Crystal record: NaSnNbBiO6 (F-43m)

This crystal was modelled from NaBaNbBiO6 (F-43m) by replacing Ba by Sn.

How was it computed?
VASP relaxed the cell in r2SCAN, with PBE PAW potentials (O, Na_pv, Nb_sv, Sn_d, Bi_d), a 520 eV cutoff, Gaussian smearing of 0.1 eV. A copy was also relaxed with the machine-learned potential MACE-MPA-0.

Computing times, on virtual CPUs of a shared server
Method | k-points | One run
r2SCAN (VASP) | 7×7×7 | not given
r2SCAN (GPAW) | 7×7×7 | 11 min on 8 CPUs
LAK (VASP) | 7×7×7 | not given
MACE-MPA-0 | n/a | under 1 s on 1 CPU
One run is the wall time to compute the 10-atom cell from scratch, at fixed geometry with those k-points, plus any analysis of its bands, orbitals and charges, which differs between methods.

A machine-learned potential finds that this structure, once disturbed, distorts and gains at least 247 meV per atom. The density of states is a broadened average over interpolated bands, and can be 20% or more from the value at the Fermi level itself. The k-mesh alone can make changes of about 3% in the density of states, so its trend here is hardly resolved.

Where are the atoms?
The crystal is cubic, F-43m (No. 216), with a = 8.304 Å. Its sites are O 24f (0, 0, 0.263); Na 4c (1/4, 1/4, 1/4); Nb 4b (0, 0, 1/2); Sn 4d (1/4, 1/4, 3/4); Bi 4a (0, 0, 0).

What is known of its stability?
At 0 K, MACE-MPA-0 finds it unstable, with imaginary vibration at the zone centre (down to 206i cm⁻¹).

What does the calculation predict?
Property | Method and value
Formation energy (eV/atom) | r2SCAN gives −1.740, MACE-MPA-0 gives −1.735
Volume per atom (Å³) | r2SCAN gives 14.31, MACE-MPA-0 gives 15.19
Density of states at E_F (states/eV per atom) | r2SCAN gives 0.17

It has no band gap in r2SCAN, and the states at the Fermi level are mainly O p and Bi s.